Relaxed structures: TiSnS4

One point defect at a time was put into TiSnS4: Sn vacancy; S-on-Sn antisite. The perfect cell has 24 atoms. Its lattice was held, and the atoms relaxed.

A neutral Sn vacancy in TiSnS4 (P2/m), 24-atom cell, relaxed in PBE+D3(BJ) (GPAW) (doubtful: the cell, or its vacuum, may be too small for this result):
23
Lattice="-5.5037 0 6.1781 5.6345 0 6.2983 -5.5691 7.0436 -0.0601" pbc="T T T"
S -0.779 1.304 0.784
S -4.128 3.384 2.196
S 1.949 0.013 2.513
Ti -5.425 5.201 3.008
Ti 0.218 1.773 3.158
S -1.24 0.049 3.968
S -1.384 3.39 3.976
S -4.014 5.306 5.126
S 1.546 1.894 5.2
S -4.775 1.282 5.419
Sn 0.067 0.067 6.237
Sn -5.495 3.636 6.176
Sn 0.061 3.699 6.232
S -6.987 5.301 7.22
S -1.426 1.891 7.269
S -1.162 5.444 7.493
S -4.084 3.596 8.304
S 1.365 0.054 8.51
Ti -0.111 1.775 9.308
Ti -5.575 5.201 9.339
S -1.831 0.016 9.949
S -1.285 3.6 10.346
S -4.196 5.429 11.144

A neutral S-on-Sn antisite in TiSnS4 (P2/m), 24-atom cell, relaxed in PBE+D3(BJ) (GPAW):
24
Lattice="-5.5037 0 6.1781 5.6345 0 6.2983 -5.5691 7.0436 -0.0601" pbc="T T T"
S -1.437 1.734 1.16
S 1.397 0.005 1.972
S -4.157 3.466 2.195
Ti -0.123 1.871 3.029
Ti -5.692 5.182 2.969
S -1.301 0.005 4.071
S -1.387 3.578 4.147
S -4.095 5.241 5.033
S -4.08 1.597 5.145
S 1.474 1.812 5.093
Sn 0.125 0.005 6.223
S -5.086 0.005 6.25
Sn -5.482 3.493 6.253
Sn 0.087 3.561 6.313
S -1.39 1.767 7.345
S -6.959 5.287 7.285
S -1.371 5.32 7.398
S 1.468 0.005 8.441
S -4.091 3.588 8.433
Ti -0.061 1.677 9.336
Ti -5.631 5.377 9.276
S -1.335 0.005 10.339
S -1.322 3.475 10.386
S -4.015 5.456 11.383
